Relaxed structures: SrSc2TiO6

In SrSc2TiO6, every Ti atom was replaced by Zr, Nb or Hf. Each began in the structure of SrSc2TiO6, and the atoms and the lattice relaxed within its symmetry.

SrSc2ZrO6 (Pmc21), held on the lattice of SrSc2TiO6, relaxed in PBEsol:
{"group": "Pmc2_1", "cell": {"a": 7.909, "b": 5.253, "c": 5.576}, "sites": [["O", "2a", 0, 0.2955, 0.0278], ["O", "2b", 0.5, 0.1005, 0.94], ["O", "4c", 0.2417, 0.1027, 0.6671], ["O", "4c", 0.3406, 0.4412, 0.312], ["Sc", "4c", 0.2572, 0.2388, 0.0102], ["Sr", "2a", 0, 0.2468, 0.4699], ["Zr", "2b", 0.5, 0.2635, 0.5838]]}
